Monoclinic GeHfO3 from first principles

GeHfO3 was modelled from PbHfO3 (P21/m) by replacing Pb by Ge.

Structure relaxed by r2SCAN in our DFT code. Relaxed separately: PBEsol (our DFT code).

Computing times, on virtual CPUs of a shared AMD EPYC server
Method | k-points | One run
r2SCAN (our DFT code) | 5×7×3 | 43 s on 1 CPU
PBEsol (our DFT code) | 5×7×3 | 22 s on 1 CPU
TPSS (VASP) | 5×7×3 | not given
mBEEF (VASP) | 5×7×3 | not given
HSE06 (our DFT code) | 3×4×2 | 42 s on 1 CPU
Hartree-Fock (our DFT code) | 3×4×2 | 93 s on 1 CPU
HSE06+BSE (VASP) | 5×8×3 | not given
One run is the wall time to compute the 10-atom cell from scratch, at fixed geometry with those k-points, plus any analysis of its bands, orbitals and charges, which differs between methods. The time of a method with +BSE in its name includes its semilocal bands and screening, but not the run whose gap it borrows.

For the thermal conductivity, force constants were fitted to randomly displaced supercells, with k-meshes of their own, for the phonons' Boltzmann equation with three-phonon, four-phonon and isotope scattering. The crystal is perfect, ordered and at its 0 K volume, and conduction and scattering by electrons are left out. With PBEsol, half of about 90 measured crystals came within a fifth and nine in ten within a factor of 1.7, not counting the softest and most anharmonic, for which no value is given. Heat that tunnels between modes is added, by Wigner's formula. Where vibrations are sensitive to thermal motion, as here, PBEsol has typically come out a sixth too low.

data_GeHfO3
_symmetry_space_group_name_H-M 'P21/m'
_symmetry_Int_Tables_number 11
_cell_length_a 5.426
_cell_length_b 3.332
_cell_length_c 7.81
_cell_angle_alpha 90
_cell_angle_beta 106.82
_cell_angle_gamma 90
loop_
_atom_site_label
_atom_site_fract_x
_atom_site_fract_y
_atom_site_fract_z
O1 0.0601 0.75 0.1312
O2 0.028 0.75 0.6327
O3 0.5768 0.75 0.127
Hf1 0.777 0.25 0.0809
Ge1 0.1987 0.75 0.4138

At 0 K, r2SCAN finds no imaginary vibration at the zone centre.

Property | r2SCAN | PBEsol
Band gap (eV) | 2.90 | 2.42
Formation energy (eV/atom) | −2.672 | −2.557
Volume per atom (Å³) | 13.51 | 13.37
Mean lattice thermal conductivity at 300 K (W/(m K)) | n/a | 4.44

In r2SCAN the gap is indirect; the valence edge is mainly O p and Ge s; the conduction edge is mainly Ge p and Ge s. Hartree-Fock typically makes a semiconductor's gap 5.9 eV too wide. Hartree-Fock in our DFT code disagrees on the band gap, giving 9.52 eV. Excitons were added by the Bethe-Salpeter equation (HSE06+BSE, in VASP), on r2SCAN bands moved rigidly to the gap of HSE06. The equation's k-mesh and limited bands can put its refractive index 5% off, or 10% near the absorption edge. HSE06's gap is often 1 to 3 eV too narrow in a wide-gap crystal, and about 1 eV in a thin film, which puts the excitons too low by as much, and an index up to 15% too high. In HSE06+BSE, the mean refractive index at 589 nm is 2.41.